Relaxed structures: AcTlI

One point defect at a time was put into a sheet of AcTlI: I vacancy; Tl-on-I antisite. The perfect cell has 24 atoms. Its lattice was held, and the atoms relaxed.

A sheet of AcTlI, relaxed in HSE06:
24
Lattice="9.6812 0 0 -4.8406 8.3842 0 0 0 21.5239" pbc="T T F"
I 2.42 1.397 6.472
I 7.261 1.397 6.472
I 0 5.589 6.472
I 4.841 5.589 6.472
Ac 0 2.795 8.479
Ac 4.841 2.795 8.479
Ac -2.42 6.987 8.479
Ac 2.42 6.987 8.479
Tl 0 0 10.227
Tl 4.841 0 10.227
Tl -2.42 4.192 10.227
Tl 2.42 4.192 10.227
Tl 2.42 1.397 11.297
Tl 7.261 1.397 11.297
Tl 0 5.589 11.297
Tl 4.841 5.589 11.297
Ac 0 2.795 13.045
Ac 4.841 2.795 13.045
Ac -2.42 6.987 13.045
Ac 2.42 6.987 13.045
I 0 0 15.052
I 4.841 0 15.052
I -2.42 4.192 15.052
I 2.42 4.192 15.052

A sheet of AcTlI, relaxed in PBEsol:
24
Lattice="9.6065 0 0 -4.8033 8.3195 0 0 0 21.5239" pbc="T T F"
I 2.402 1.387 6.551
I 7.205 1.387 6.551
I 0 5.546 6.551
I 4.803 5.546 6.551
Ac 0 2.773 8.517
Ac 4.803 2.773 8.517
Ac -2.402 6.933 8.517
Ac 2.402 6.933 8.517
Tl 0 0 10.229
Tl 4.803 0 10.229
Tl -2.402 4.16 10.229
Tl 2.402 4.16 10.229
Tl 2.402 1.387 11.295
Tl 7.205 1.387 11.295
Tl 0 5.546 11.295
Tl 4.803 5.546 11.295
Ac 0 2.773 13.007
Ac 4.803 2.773 13.007
Ac -2.402 6.933 13.007
Ac 2.402 6.933 13.007
I 0 0 14.973
I 4.803 0 14.973
I -2.402 4.16 14.973
I 2.402 4.16 14.973

A sheet of AcTlI, relaxed in r2SCAN:
24
Lattice="9.6916 0 0 -4.8458 8.3932 0 0 0 21.5239" pbc="T T F"
I 2.423 1.399 6.446
I 7.269 1.399 6.446
I 0 5.595 6.446
I 4.846 5.595 6.446
Ac 0 2.798 8.474
Ac 4.846 2.798 8.474
Ac -2.423 6.994 8.474
Ac 2.423 6.994 8.474
Tl 0 0 10.212
Tl 4.846 0 10.212
Tl -2.423 4.197 10.212
Tl 2.423 4.197 10.212
Tl 2.423 1.399 11.312
Tl 7.269 1.399 11.312
Tl 0 5.595 11.312
Tl 4.846 5.595 11.312
Ac 0 2.798 13.05
Ac 4.846 2.798 13.05
Ac -2.423 6.994 13.05
Ac 2.423 6.994 13.05
I 0 0 15.078
I 4.846 0 15.078
I -2.423 4.197 15.078
I 2.423 4.197 15.078

A neutral I vacancy in a sheet of AcTlI, 24-atom cell, spin-polarized, relaxed in HSE06:
23
Lattice="9.6812 0 0 -4.8406 8.3842 0 0 0 21.5239" pbc="T T F"
I 7.261 1.406 6.478
I -0.007 5.585 6.478
I 4.848 5.585 6.478
Ac 0.031 2.777 8.483
Ac 4.81 2.777 8.483
Ac -2.42 7.022 8.483
Ac 2.42 6.987 8.487
Tl -2.42 4.192 10.176
Tl 2.42 4.197 10.239
Tl 0.004 8.382 10.239
Tl 4.836 8.382 10.239
Tl 2.42 1.397 11.295
Tl 7.261 1.408 11.297
Tl -0.009 5.584 11.297
Tl 4.85 5.584 11.297
Ac 0.005 2.792 13.047
Ac 4.836 2.792 13.047
Ac -2.42 6.993 13.047
Ac 2.42 6.987 13.042
I -2.42 4.192 15.046
I 2.42 4.195 15.054
I 0.002 8.383 15.054
I 4.838 8.383 15.054

A neutral I vacancy in a sheet of AcTlI, 24-atom cell, spin-polarized, relaxed in PBEsol:
23
Lattice="9.6065 0 0 -4.8033 8.3195 0 0 0 21.5239" pbc="T T F"
I 7.205 1.398 6.564
I -0.01 5.54 6.564
I 4.813 5.54 6.564
Ac 0.02 2.762 8.528
Ac 4.784 2.762 8.528
Ac 2.402 6.933 8.529
Ac -2.402 6.956 8.528
Tl -2.402 4.16 10.197
Tl 2.402 4.163 10.243
Tl 0.003 8.318 10.243
Tl 4.801 8.318 10.243
Tl 2.402 1.387 11.292
Tl 7.205 1.395 11.294
Tl -0.007 5.542 11.294
Tl 4.81 5.542 11.294
Ac 0.005 2.77 13.009
Ac 4.798 2.77 13.009
Ac -2.402 6.939 13.009
Ac 2.402 6.933 13.007
I -2.402 4.16 14.97
I 2.402 4.163 14.976
I 0.002 8.318 14.976
I 4.801 8.318 14.976

A neutral I vacancy in a sheet of AcTlI, 24-atom cell, spin-polarized, relaxed in r2SCAN:
23
Lattice="9.6916 0 0 -4.8458 8.3932 0 0 0 21.5239" pbc="T T F"
I 7.269 1.407 6.45
I -0.007 5.592 6.45
I 4.852 5.592 6.45
Ac 0.03 2.78 8.476
Ac 4.816 2.78 8.476
Ac -2.423 7.029 8.476
Ac 2.423 6.994 8.483
Tl -2.423 4.197 10.162
Tl 2.423 4.201 10.225
Tl 0.004 8.391 10.225
Tl 4.842 8.391 10.225
Tl 2.423 1.399 11.31
Tl 7.269 1.41 11.308
Tl -0.01 5.59 11.308
Tl 4.856 5.59 11.308
Ac 2.423 6.994 13.044
Ac 0.004 2.795 13.05
Ac 4.841 2.795 13.05
Ac -2.423 6.999 13.05
I -2.423 4.197 15.072
I 2.423 4.2 15.079
I 0.003 8.391 15.079
I 4.843 8.391 15.079

A neutral Tl-on-I antisite in a sheet of AcTlI, 24-atom cell, spin-polarized, relaxed in HSE06:
24
Lattice="9.6812 0 0 -4.8406 8.3842 0 0 0 21.5239" pbc="T T F"
I 7.261 1.396 6.438
I 0.001 5.59 6.438
I 4.84 5.59 6.438
Tl 2.42 1.397 6.653
Ac -0.096 2.85 8.463
Ac 4.937 2.85 8.463
Ac -2.42 6.876 8.463
Ac 2.42 6.987 8.455
Tl 0.026 0.015 10.178
Tl 4.815 0.015 10.178
Tl 2.42 4.162 10.178
Tl -2.42 4.192 10.379
Tl 7.261 1.347 11.286
Tl 2.42 1.397 11.295
Tl 0.044 5.615 11.286
Tl 4.797 5.615 11.286
Ac -0.005 2.798 13.029
Ac 4.846 2.798 13.029
Ac -2.42 6.981 13.029
Ac 2.42 6.987 13.108
I 0.021 0.012 15.053
I 4.82 0.012 15.053
I -2.42 4.192 15.053
I 2.42 4.168 15.053

A neutral Tl-on-I antisite in a sheet of AcTlI, 24-atom cell, spin-polarized, relaxed in PBEsol:
24
Lattice="9.6065 0 0 -4.8033 8.3195 0 0 0 21.5239" pbc="T T F"
I 7.205 1.384 6.507
I 0.003 5.548 6.507
I 4.801 5.548 6.507
Tl 2.402 1.387 6.815
Ac -0.104 2.833 8.497
Ac 4.907 2.833 8.497
Ac -2.402 6.813 8.497
Ac 2.402 6.933 8.487
Tl 0.029 0.017 10.17
Tl 4.774 0.017 10.17
Tl 2.402 4.127 10.17
Tl -2.402 4.16 10.405
Tl 7.205 1.323 11.282
Tl 2.402 1.387 11.286
Tl 0.055 5.578 11.282
Tl 4.748 5.578 11.282
Ac -0.009 2.778 12.985
Ac 4.812 2.778 12.985
Ac -2.402 6.922 12.985
Ac 2.402 6.933 13.088
I 0.033 0.019 14.971
I 4.77 0.019 14.971
I 2.402 4.122 14.971
I -2.402 4.16 14.974

A neutral Tl-on-I antisite in a sheet of AcTlI, 24-atom cell, spin-polarized, relaxed in r2SCAN:
24
Lattice="9.6916 0 0 -4.8458 8.3932 0 0 0 21.5239" pbc="T T F"
I 7.269 1.395 6.412
I 0.003 5.597 6.412
I 4.843 5.597 6.412
Tl 2.423 1.399 6.666
Ac -0.088 2.849 8.451
Ac 4.934 2.849 8.451
Ac -2.423 6.892 8.451
Ac 2.423 6.994 8.454
Tl 0.027 0.016 10.167
Tl 4.819 0.016 10.167
Tl 2.423 4.165 10.167
Tl -2.423 4.197 10.357
Tl 7.269 1.349 11.299
Tl 2.423 1.399 11.315
Tl 0.043 5.62 11.299
Tl 4.803 5.62 11.299
Ac -0.006 2.801 13.032
Ac 4.852 2.801 13.032
Ac -2.423 6.987 13.032
Ac 2.423 6.994 13.108
I 0.02 0.011 15.075
I 4.826 0.011 15.075
I -2.423 4.197 15.077
I 2.423 4.174 15.075
